Relaxed structures: Ba2PtPd

The outermost plane of Pd on both faces of a (100) film of Ba2PtPd was replaced by Ni, Rh or Au. The film has 16 atoms in its cell. They relaxed, at the in-plane lattice that an earlier step gave it.

A (100) film of Ba2PtPd, about 11 Å thick (on the ordered crystal's own axes), relaxed in PBEsol (Quantum ESPRESSO):
16
Lattice="4.6148 0 0 0 8.7108 0 0 0 22.77" pbc="T T F"
Pd 3.461 1.088 6.899
Ba 3.461 6.804 6.899
Ba 1.154 3.139 7.169
Pt 1.154 8.671 7.905
Pt 3.461 4.41 9.116
Ba 3.461 1.172 9.84
Ba 1.154 6.487 10.211
Pd 1.154 3.376 10.323
Pd 3.461 7.527 12.447
Ba 3.461 4.416 12.559
Ba 1.154 1.02 12.93
Pt 1.154 6.493 13.654
Pt 3.461 2.232 14.865
Ba 3.461 7.764 15.601
Pd 1.154 1.105 15.871
Ba 1.154 4.099 15.871

A (100) film of Ba2PtPd, about 11 Å thick (on the ordered crystal's own axes), with Ni for the outermost Pd, relaxed in PBEsol (Quantum ESPRESSO):
16
Lattice="4.6148 0 0 0 8.7108 0 0 0 22.0338" pbc="T T F"
Ba 3.461 6.535 6.38
Ni 3.461 0.513 6.904
Ba 1.154 2.99 6.861
Pt 1.154 8.674 7.404
Pt 3.461 4.365 8.735
Ba 3.461 1.193 9.548
Ba 1.154 6.491 9.769
Pd 1.154 3.392 10.015
Pd 3.461 7.511 12.019
Ba 3.461 4.412 12.265
Ba 1.154 0.999 12.485
Pt 1.154 6.538 13.299
Pt 3.461 2.229 14.63
Ni 1.154 1.68 15.13
Ba 3.461 7.913 15.173
Ba 1.154 4.368 15.654

A (100) film of Ba2PtPd, about 11 Å thick (on the ordered crystal's own axes), with Rh for the outermost Pd, relaxed in PBEsol (Quantum ESPRESSO):
16
Lattice="4.6148 0 0 0 8.7108 0 0 0 22.0338" pbc="T T F"
Ba 3.461 6.585 6.338
Rh 3.461 0.619 6.777
Ba 1.154 3.039 6.871
Pt 1.154 8.633 7.441
Pt 3.461 4.392 8.743
Ba 3.461 1.202 9.535
Ba 1.154 6.494 9.774
Pd 1.154 3.416 10.021
Pd 3.461 7.487 12.013
Ba 3.461 4.409 12.26
Ba 1.154 0.99 12.498
Pt 1.154 6.511 13.291
Pt 3.461 2.27 14.592
Ba 3.461 7.864 15.163
Rh 1.154 1.574 15.257
Ba 1.154 4.318 15.696

A (100) film of Ba2PtPd, about 11 Å thick (on the ordered crystal's own axes), with Au for the outermost Pd, relaxed in PBEsol (Quantum ESPRESSO):
16
Lattice="4.6148 0 0 0 8.7108 0 0 0 22.0338" pbc="T T F"
Au 3.461 1.186 6.216
Ba 3.461 6.8 6.541
Ba 1.154 3.267 6.918
Pt 1.154 8.672 7.444
Pt 3.461 4.449 8.802
Ba 3.461 1.157 9.392
Ba 1.154 6.507 9.84
Pd 1.154 3.326 10.077
Pd 3.461 7.577 11.957
Ba 3.461 4.396 12.193
Ba 1.154 1.035 12.642
Pt 1.154 6.454 13.232
Pt 3.461 2.231 14.59
Ba 3.461 7.636 15.115
Ba 1.154 4.103 15.493
Au 1.154 1.006 15.818
